Relaxed structures: CaMg14Zr

One point defect at a time was put into CaMg14Zr: Zr-on-Mg antisite (site 1 of 5); Mg vacancy (site 2 of 5); Ca-on-Mg antisite (site 4 of 5). The perfect cell has 32 atoms. Its lattice was held, and the atoms relaxed.

CaMg14Zr (P4/mmm), relaxed in r2SCAN:
{"group": "P4/mmm", "cell": {"a": 6.498, "c": 8.888}, "sites": [["Ca", "1a", 0, 0, 0], ["Mg", "1b", 0, 0, 0.5], ["Mg", "1d", 0.5, 0.5, 0.5], ["Mg", "2e", 0, 0.5, 0.5], ["Mg", "2f", 0, 0.5, 0], ["Mg", "8r", 0.26, 0.26, 0.2559], ["Zr", "1c", 0.5, 0.5, 0]]}

CaMg14Zr (P4/mmm), relaxed in PBEsol:
{"group": "P4/mmm", "cell": {"a": 6.434, "c": 8.96}, "sites": [["Ca", "1a", 0, 0, 0], ["Mg", "1b", 0, 0, 0.5], ["Mg", "1d", 0.5, 0.5, 0.5], ["Mg", "2e", 0, 0.5, 0.5], ["Mg", "2f", 0, 0.5, 0], ["Mg", "8r", 0.2598, 0.2598, 0.2532], ["Zr", "1c", 0.5, 0.5, 0]]}

A neutral Zr-on-Mg antisite (site 1 of 5) in CaMg14Zr (P4/mmm), 32-atom cell, relaxed in r2SCAN:
{"group": "I4/mmm", "cell": {"a": 9.189, "c": 17.776}, "sites": [["Ca", "4e", 0, 0, 0.2491], ["Mg", "2b", 0, 0, 0.5], ["Mg", "4c", 0, 0.5, 0], ["Mg", "8f", 0.25, 0.25, 0.25], ["Mg", "8h", 0.2445, 0.2445, 0], ["Mg", "16n", 0, 0.2552, 0.1215], ["Mg", "16n", 0, 0.2609, 0.3763], ["Zr", "2a", 0, 0, 0], ["Zr", "4d", 0, 0.5, 0.25]]}

A neutral Zr-on-Mg antisite (site 1 of 5) in CaMg14Zr (P4/mmm), 32-atom cell, relaxed in PBEsol:
{"group": "I4/mmm", "cell": {"a": 9.099, "c": 17.919}, "sites": [["Ca", "4e", 0, 0, 0.2502], ["Mg", "2b", 0, 0, 0.5], ["Mg", "4c", 0, 0.5, 0], ["Mg", "8f", 0.25, 0.25, 0.25], ["Mg", "8h", 0.2438, 0.2438, 0], ["Mg", "16n", 0, 0.2534, 0.1225], ["Mg", "16n", 0, 0.2617, 0.3754], ["Zr", "2a", 0, 0, 0], ["Zr", "4d", 0, 0.5, 0.25]]}

A neutral Mg vacancy (site 2 of 5) in CaMg14Zr (P4/mmm), 32-atom cell, relaxed in r2SCAN:
{"group": "I4/mmm", "cell": {"a": 9.189, "c": 17.776}, "sites": [["Ca", "4d", 0, 0.5, 0.25], ["Mg", "2a", 0, 0, 0], ["Mg", "4c", 0, 0.5, 0], ["Mg", "8f", 0.25, 0.25, 0.25], ["Mg", "8h", 0.2454, 0.2454, 0], ["Mg", "16n", 0, 0.2349, 0.3814], ["Mg", "16n", 0, 0.2395, 0.1227], ["Zr", "4e", 0, 0, 0.2503]]}

A neutral Mg vacancy (site 2 of 5) in CaMg14Zr (P4/mmm), 32-atom cell, relaxed in PBEsol:
{"group": "I4/mmm", "cell": {"a": 9.099, "c": 17.919}, "sites": [["Ca", "4d", 0, 0.5, 0.25], ["Mg", "2a", 0, 0, 0], ["Mg", "4c", 0, 0.5, 0], ["Mg", "8f", 0.25, 0.25, 0.25], ["Mg", "8h", 0.2472, 0.2472, 0], ["Mg", "16n", 0, 0.2358, 0.3797], ["Mg", "16n", 0, 0.24, 0.1236], ["Zr", "4e", 0, 0, 0.2502]]}

A neutral Ca-on-Mg antisite (site 4 of 5) in CaMg14Zr (P4/mmm), 32-atom cell, relaxed in r2SCAN:
{"group": "Fmmm", "cell": {"a": 12.995, "b": 12.995, "c": 17.776}, "sites": [["Ca", "4a", 0, 0, 0], ["Ca", "8g", 0.2444, 0, 0.5], ["Mg", "4b", 0, 0, 0.5], ["Mg", "8c", 0, 0.25, 0.25], ["Mg", "8d", 0.25, 0, 0.25], ["Mg", "8e", 0.25, 0.25, 0], ["Mg", "8f", 0.25, 0.25, 0.25], ["Mg", "8i", 0, 0, 0.2437], ["Mg", "32p", 0.1191, 0.1266, 0.3694], ["Mg", "32p", 0.1238, 0.1353, 0.1287], ["Zr", "8h", 0, 0.2415, 0.5]]}

A neutral Ca-on-Mg antisite (site 4 of 5) in CaMg14Zr (P4/mmm), 32-atom cell, relaxed in PBEsol:
{"group": "Fmmm", "cell": {"a": 12.868, "b": 12.868, "c": 17.919}, "sites": [["Ca", "4a", 0, 0, 0], ["Ca", "8g", 0.2442, 0, 0.5], ["Mg", "4b", 0, 0, 0.5], ["Mg", "8c", 0, 0.25, 0.25], ["Mg", "8d", 0.25, 0, 0.25], ["Mg", "8e", 0.25, 0.25, 0], ["Mg", "8f", 0.25, 0.25, 0.25], ["Mg", "8i", 0, 0, 0.245], ["Mg", "32p", 0.1195, 0.1272, 0.371], ["Mg", "32p", 0.1234, 0.1342, 0.1274], ["Zr", "8h", 0, 0.2417, 0.5]]}
